Relaxed structures: WReSe4

In WReSe4, every W atom was replaced by Nb, Mo or Ta. Each began in the structure of WReSe4, and the atoms and the lattice relaxed within its symmetry.

WReSe4 (P-6m2), spin-polarized, unstable to distortion according to a learned potential, relaxed in PBE+D3(BJ) (GPAW):
{"group": "P-6m2", "cell": {"a": 3.261, "c": 12.687}, "sites": [["Re", "1d", "1/3", "2/3", 0.5], ["Se", "2g", 0, 0, 0.3675], ["Se", "2h", "1/3", "2/3", 0.1335], ["W", "1a", 0, 0, 0]]}
